Computed properties of Ta4Nb4HfTiC10 (P2/m)

This crystal was built from Ta2Nb2TiC5 (R-3m; itself made from TaC by substitution) by replacing 50% of the Ti by Hf in an ordered pattern.

How was it computed?
Structure relaxed by r2SCAN in the program VASP. Relaxed separately: PBEsol (GPAW) and the machine-learned potential MACE-MPA-0.

Computing times, on virtual CPUs of a shared Intel Xeon server
Method | k-points | One run
r2SCAN (VASP) | 11×6×3 | not given
PBEsol (GPAW) | 11×6×3 | 5.4 min on 8 CPUs
TPSS (VASP) | 11×6×3 | not given
MACE-MPA-0 | n/a | under 1 s on 1 CPU
One run is the wall time to compute the 20-atom cell from scratch, at fixed geometry with those k-points, plus any analysis of its bands, orbitals and charges, which differs between methods.

The formation energy's elemental references include diamond-cubic C. The density of states is a broadened average over interpolated bands, and can be 20% or more from the value at the Fermi level itself.

Where are the atoms?
Monoclinic, P2/m (No. 10), with a = 5.488 Å, b = 3.166 Å, c = 13.051 Å, β = 98.1°
C 1a (0, 0, 0), 1e (1/2, 1/2, 0), 2n (0.100, 1/2, 0.8021), 2m (0.399, 0, 0.1979), 2m (0.207, 0, 0.6015), 2n (0.306, 1/2, 0.4003)
Hf 1f (0, 1/2, 1/2)
Ti 1g (1/2, 0, 1/2)
Nb 2m (0.102, 0, 0.2979), 2n (0.597, 1/2, 0.2988)
Ta 2m (0.699, 0, 0.1018), 2n (0.202, 1/2, 0.1011)

What is known of its stability?
At 0 K, MACE-MPA-0 finds no imaginary vibration in a supercell of 80 atoms. Its r2SCAN energy of mixing from Ta2Nb2TiC5 and Ta2Nb2HfC5 in the R-3m structure is +3 meV/atom.

What does the calculation predict?
Property | r2SCAN | PBEsol | MACE-MPA-0
Formation energy (eV/atom) | −0.803 | −0.727 | −0.680
Volume per atom (Å³) | 11.23 | 11.01 | 11.31
Bulk modulus (GPa) | n/a | n/a | 336
Density of states within 0.4 eV of E_F (states/eV per atom) | 0.29 | 0.31 | n/a

It has no band gap in r2SCAN, and the states at the Fermi level are mainly Nb d and Ta d.